Orthorhombic BaSrCa2Ag2 from first principles

BaSrCa2Ag2 was modelled from SrCaAg (Cmcm) by making a 1 + 1 superlattice of Sr and Ba (001) planes (on the ordered crystal's own axes).

How was it computed?
Structure relaxed by r2SCAN in the program VASP. Also run on that structure: optPBE-vdW (VASP). Relaxed separately: PBEsol (VASP) and the machine-learned potential MACE-MPA-0.

Computing times, on virtual CPUs of a shared Intel Xeon server
Method | k-points | One run
r2SCAN (VASP) | 9×6×9 | not given
r2SCAN (GPAW) | 9×6×9 | 10 min on 8 CPUs
PBEsol (VASP) | 9×6×9 | not given
optPBE-vdW (VASP) | 9×6×9 | not given
MACE-MPA-0 | n/a | under 1 s on 1 CPU
One run is the wall time to compute the 6-atom cell from scratch, at fixed geometry with those k-points, plus any analysis of its bands, orbitals and charges, which differs between methods.

optPBE-vdW is a nonlocal van der Waals functional whose exchange was fitted to molecular dimers. The density of states is a broadened average over interpolated bands, and can be 20% or more from the value at the Fermi level itself.

Where are the atoms?
The crystal is orthorhombic (Amm2). Its primitive cell in POSCAR format:
BaSrCa2Ag2
1.0
-0.8252 3.8132 0
0 0 5.927
9.4528 0.0499 0
Ca Ba Sr Ag
2 1 1 2
Direct
0.7912 0.75 0.5825
0.212 0.25 0.4241
0.0732 0.75 0.1464
0.9258 0.25 0.8516
0.4203 0.75 0.8406
0.5774 0.25 0.1548

What does the calculation predict?
Formation energy (eV/atom): r2SCAN gives −0.148, PBEsol gives −0.138, MACE-MPA-0 gives −0.172
Volume per atom (Å³): r2SCAN gives 35.65, PBEsol gives 33.66, MACE-MPA-0 gives 36.39
Bulk modulus (GPa): MACE-MPA-0 gives 20
Density of states within 0.4 eV of E_F (states/eV per atom): r2SCAN gives 0.87, PBEsol gives 0.91, optPBE-vdW gives 0.94

It has no band gap in r2SCAN.

What is known of its stability?
At 0 K, MACE-MPA-0 finds no imaginary vibration in a supercell of 48 atoms.